Relaxed structures: MgZnSc4N4F4

In MgZnSc4N4F4, every Sc atom was replaced by Ga or In. Each began in the structure of MgZnSc4N4F4, and the atoms and the lattice relaxed within its symmetry.

MgZnIn4N4F4 (F-43m), held on the lattice of MgZnSc4N4F4, relaxed in PBE (VASP):
{"group": "F-43m", "cell": {"a": 9.063}, "sites": [["F", "16e", 0.1276, 0.1276, 0.3724], ["In", "16e", 0.1353, 0.1353, 0.6353], ["Mg", "4c", 0.25, 0.25, 0.25], ["N", "16e", 0.1256, 0.1256, 0.8744], ["Zn", "4a", 0, 0, 0]]}
